Fe2AuNi (P2/m)

This crystal was built from Fe2PtNi (P2/m; itself made from Ni by substitution) by replacing Pt by Au.

The DFT code relaxed the cell in PBE, with the DFT code's soft PAW datasets, plane waves to 420 eV, Gaussian smearing of 0.1 eV.

Computing times, on virtual CPUs of a shared Intel Xeon (Granite Rapids) server
Method | k-points | One run
PBE | 9×14×9 | 51 s on 8 CPUs
One run is the wall time to compute the 4-atom cell from scratch, at fixed geometry with those k-points, plus any analysis of its bands, orbitals and charges, which differs between methods.

The density of states is a broadened average over interpolated bands, and can be 20% or more from the value at the Fermi level itself. The Fermi velocity is from interpolated bands, which at times puts it 10 to 20% too low. Bulk Fe2AuNi was computed with parallel spins. At its relaxed geometry under PBE, the lower of two antiparallel starts ends about 50 meV per magnetic atom higher, and no other order was tried.

Property | PBE
Formation energy (eV/atom) | 0.147
Spin moment per atom (μB) | 1.53
Volume per atom (Å³) | 13.31
Density of states at E_F (states/eV per atom) | 0.86
Mean Fermi velocity (10⁵ m/s) | 3.4

It has no band gap in PBE, and the states at the Fermi level are mainly Fe d and Ni d. The machine-learned potential SevenNet-0 has no result, as it relaxes the parent to another structure. The force field EAM has no result, as it relaxes the crystal to another structure.

In PBE it is unstable against its elements.

The crystal is monoclinic (P2/m). Its primitive cell in fractional coordinates:
a, b, c = 4.442, 2.75, 4.559 Å; α, β, γ = 90°, 107.01°, 90°
Fe 0 0.5 0.5
Fe 0.5 0 0.5
Ni 0.5 0.5 0
Au 0 0 0